Relaxed structures: MoP

In MoP, every Mo atom was replaced by Nb, Ta or W. Each began in the structure of MoP, and the atoms and the lattice relaxed within its symmetry.

WP (P-6m2), relaxed in PBE (GPAW):
{"group": "P-6m2", "cell": {"a": 3.246, "c": 3.214}, "sites": [["P", "1b", 0, 0, 0.5], ["W", "1e", "2/3", "1/3", 0]]}

TaP (P-6m2), held on the lattice of MoP, relaxed in PBE (GPAW):
{"group": "P-6m2", "cell": {"a": 3.243, "c": 3.196}, "sites": [["P", "1b", 0, 0, 0.5], ["Ta", "1e", "2/3", "1/3", 0]]}
